Relaxed structures: MgYAl4

In MgYAl4, every Mg atom was replaced by Zn, Ag or Cd. Each began in the structure of MgYAl4, and the atoms and the lattice relaxed within its symmetry.

MgYAl4 (Immm), relaxed in SG4 (VASP):
{"group": "Immm", "cell": {"a": 4.479, "b": 6.431, "c": 8.098}, "sites": [["Al", "8l", 0, 0.2277, 0.3354], ["Mg", "2d", 0, 0.5, 0], ["Y", "2a", 0, 0, 0]]}

ZnYAl4 (Immm), relaxed in SG4 (VASP):
{"group": "Immm", "cell": {"a": 4.366, "b": 5.977, "c": 8.473}, "sites": [["Al", "8l", 0, 0.2374, 0.3356], ["Y", "2a", 0, 0, 0], ["Zn", "2d", 0, 0.5, 0]]}

AgYAl4 (Immm), unstable to distortion according to a learned potential, relaxed in SG4 (VASP):
{"group": "Immm", "cell": {"a": 4.354, "b": 6.266, "c": 8.306}, "sites": [["Ag", "2d", 0, 0.5, 0], ["Al", "8l", 0, 0.226, 0.338], ["Y", "2a", 0, 0, 0]]}

CdYAl4 (Immm), unstable to distortion according to a learned potential, relaxed in SG4 (VASP):
{"group": "Immm", "cell": {"a": 4.443, "b": 6.147, "c": 8.54}, "sites": [["Al", "8l", 0, 0.2437, 0.3337], ["Cd", "2d", 0, 0.5, 0], ["Y", "2a", 0, 0, 0]]}

AgYAl4 (Immm), held on the lattice of MgYAl4, relaxed in PBEsol (our DFT code):
{"group": "Immm", "cell": {"a": 4.475, "b": 6.448, "c": 8.097}, "sites": [["Ag", "2d", 0, 0.5, 0], ["Al", "8l", 0, 0.2198, 0.337], ["Y", "2a", 0, 0, 0]]}

AgYAl4 (Immm), held on the lattice of MgYAl4, relaxed in SG4 (VASP):
{"group": "Immm", "cell": {"a": 4.479, "b": 6.432, "c": 8.097}, "sites": [["Ag", "2d", 0, 0.5, 0], ["Al", "8l", 0, 0.2212, 0.3368], ["Y", "2a", 0, 0, 0]]}
